Relaxed structures: AlVO4

Films of AlVO4 with (001) faces were cut to different thicknesses. Each has the bulk's composition, and bare surfaces. Indices refer to the conventional cell of the ordered crystal (C2/m). The in-plane lattice was held at the bulk's, and all atoms relaxed.

The (001) surface of AlVO4 (C2/m), 6.0 Å film, relaxed in r2SCAN (VASP):
12
Lattice="3.6064 0 0 -1.8031 5.8418 0 0 0 17.2438" pbc="T T F"
O 0 1.846 6.385
O 1.803 4.053 6.533
O 0 5.606 6.624
Al 0 3.68 6.802
V 0 0.241 6.965
O 0 0.361 8.615
O 0 3.526 8.629
V 0 3.646 10.279
Al 0 0.207 10.442
O 1.803 4.123 10.62
O 0 5.675 10.711
O 0 2.041 10.858

The (001) surface of AlVO4 (C2/m), 6.0 Å film, relaxed in PBEsol (VASP):
12
Lattice="3.6116 0 0 -1.8058 5.8494 0 0 0 17.2438" pbc="T T F"
O 0 1.84 6.392
O 1.806 4.058 6.526
O 0 5.612 6.622
Al 0 3.684 6.798
V 0 0.234 6.964
O 0 0.358 8.611
O 0 3.535 8.633
V 0 3.658 10.28
Al 0 0.208 10.446
O 1.806 4.129 10.622
O 0 5.683 10.718
O 0 2.052 10.852

The (001) surface of AlVO4 (C2/m), 12.1 Å film, relaxed in r2SCAN (VASP):
24
Lattice="3.6064 0 0 -1.8031 5.8418 0 0 0 23.2793" pbc="T T F"
O 0 1.844 6.412
O 1.803 4.06 6.5
O 0 5.61 6.644
Al 0 3.686 6.769
V 0 0.238 6.993
O 0 0.332 8.646
O 0 3.546 8.594
V 0 3.641 10.242
Al 0 0.167 10.514
O 1.803 4.096 10.46
O 0 5.69 10.739
O 0 2.008 10.75
O 0 0.141 12.54
O 0 3.823 12.529
O 1.803 1.735 12.82
Al 0 5.663 12.765
V 0 2.189 13.037
O 0 5.499 14.634
O 0 2.285 14.686
V 0 5.593 16.286
Al 0 2.144 16.51
O 0 0.221 16.635
O 1.803 1.771 16.779
O 0 3.987 16.868

The (001) surface of AlVO4 (C2/m), 12.1 Å film, relaxed in PBEsol (VASP):
24
Lattice="3.6116 0 0 -1.8058 5.8494 0 0 0 23.2793" pbc="T T F"
O -0.002 1.839 6.419
O 1.804 4.068 6.493
O -0.001 5.618 6.649
Al -0.001 3.691 6.769
V -0.001 0.234 6.995
O -0.001 0.33 8.644
O -0.001 3.55 8.602
V 0 3.647 10.25
Al 0 0.165 10.517
O 1.805 4.096 10.464
O 0 5.696 10.738
O 0 2.013 10.752
O 0 0.143 12.541
O 0 3.825 12.528
O 1.806 1.742 12.815
Al 0 5.673 12.762
V 0 2.191 13.03
O 0.001 5.508 14.635
O 0 2.288 14.678
V 0.001 5.605 16.285
Al 0.001 2.147 16.511
O 0.001 0.22 16.631
O 1.807 1.77 16.786
O 0.001 3.999 16.86

The (001) surface of AlVO4 (C2/m), 18.1 Å film, relaxed in r2SCAN (VASP):
36
Lattice="3.6064 0 0 -1.8031 5.8418 0 0 0 29.3149" pbc="T T F"
O 0 1.846 6.411
O 1.804 4.062 6.497
O 0.001 5.612 6.641
Al 0 3.688 6.767
V 0.001 0.239 6.991
O 0.001 0.33 8.643
O 0 3.551 8.591
V 0 3.637 10.241
Al 0 0.168 10.508
O 1.804 4.097 10.461
O 0 2.007 10.739
O 0 5.693 10.738
O 0 0.148 12.532
O 0 3.819 12.541
Al 0 5.667 12.735
O 1.803 1.738 12.83
V 0 2.189 13.066
O 0 5.504 14.601
O 0 2.27 14.714
V -0.001 5.585 16.249
O -0.001 0.194 16.484
Al -0.001 2.107 16.58
O 1.802 1.784 16.783
O -0.001 3.955 16.774
O -0.001 2.082 18.577
O -0.001 5.767 18.576
Al 1.802 1.764 18.807
O 1.802 3.677 18.854
V -0.001 4.137 19.074
O 1.802 1.602 20.672
O -0.001 4.223 20.723
V 1.802 1.693 22.324
Al -0.001 4.086 22.548
O -0.001 2.162 22.674
O 1.802 3.712 22.818
O 1.802 0.087 22.904

The (001) surface of AlVO4 (C2/m), 18.1 Å film, relaxed in PBEsol (VASP):
36
Lattice="3.6116 0 0 -1.8058 5.8494 0 0 0 29.3149" pbc="T T F"
O -0.001 1.841 6.417
O 1.805 4.069 6.492
O -0.001 5.62 6.645
Al -0.001 3.693 6.768
V -0.001 0.235 6.991
O -0.001 0.329 8.641
O -0.001 3.555 8.601
V -0.001 3.644 10.25
Al -0.001 0.166 10.512
O 1.805 4.097 10.467
O -0.001 2.013 10.744
O -0.001 5.698 10.737
O -0.001 0.148 12.535
O -0.001 3.822 12.542
Al -0.001 5.676 12.74
O 1.805 1.744 12.825
V -0.001 2.19 13.055
O 0 5.515 14.612
O 0 2.269 14.703
V 0 5.595 16.26
O 0 0.191 16.49
Al 0 2.108 16.575
O 1.806 1.787 16.78
O 0 3.962 16.773
O 0 2.087 18.578
O 0 5.771 18.571
Al 1.806 1.768 18.802
O 1.806 3.687 18.847
V 0 4.14 19.065
O 1.806 1.606 20.674
O 0 4.229 20.714
V 1.806 1.7 22.324
Al 0.001 4.092 22.547
O 0.001 2.165 22.67
O 1.806 3.715 22.823
O 1.806 0.094 22.897
